Orthorhombic La4AsSe2S from first principles

La4AsSe2S was built from La4SbSe3 (Pmmm) by replacing 33.3% of the Se by S in an ordered pattern, then replacing Sb by As.

The geometry is from r2SCAN (VASP, 450 eV cutoff) under symmetry constraints. Single-point runs followed with vdW-DF2 (VASP). Values from PBEsol (VASP) and the machine-learned potential SevenNet-l3i5 follow a separate relaxation.

Computing times, on virtual CPUs of a shared Intel Xeon server
Method | k-points | One run
r2SCAN (VASP) | 5×5×5 | 22 min on 16 CPUs
PBEsol (VASP) | 5×5×5 | 3.4 min on 12 CPUs
vdW-DF2 (VASP) | 5×5×5 | 8.2 min on 6 CPUs
SevenNet-l3i5 | n/a | under 1 s on 1 CPU
One run is the wall time to compute the 16-atom cell from scratch, at fixed geometry with those k-points, plus any analysis of its bands, orbitals and charges, which differs between methods.

The formation energy's elemental references include the S8 molecule. vdW-DF2 is the second nonlocal van der Waals functional, made for molecules. The density of states is a broadened average over interpolated bands, and can be 20% or more from the value at the Fermi level itself.

Property | Method and value
Formation energy (eV/atom) | r2SCAN gives −2.233, PBEsol gives −1.978, SevenNet-l3i5 gives −1.965
Volume per atom (Å³) | r2SCAN gives 28.00, PBEsol gives 26.88, SevenNet-l3i5 gives 27.85
Bulk modulus (GPa) | SevenNet-l3i5 gives 71
Density of states within 0.4 eV of E_F (states/eV per atom) | r2SCAN gives 0.51, PBEsol gives 0.51, vdW-DF2 gives 0.60

It has no band gap in r2SCAN, and the states at the Fermi level are mainly La d and La f.

At 0 K, SevenNet-l3i5 finds no imaginary vibration in a supercell of 64 atoms.

data_La4AsSe2S
_symmetry_space_group_name_H-M 'Fmmm'
_symmetry_Int_Tables_number 69
_cell_length_a 8.606
_cell_length_b 12.141
_cell_length_c 17.148
_cell_angle_alpha 90
_cell_angle_beta 90
_cell_angle_gamma 90
loop_
_atom_site_label
_atom_site_fract_x
_atom_site_fract_y
_atom_site_fract_z
Se1 0.25 0.25 0.25
S1 0 0 0.3729
Se2 0 0 0.1242
As1 0.25 0.25 0
La1 0.2596 0 0
La2 0.25 0 0.25
La3 0 0.2551 0.1221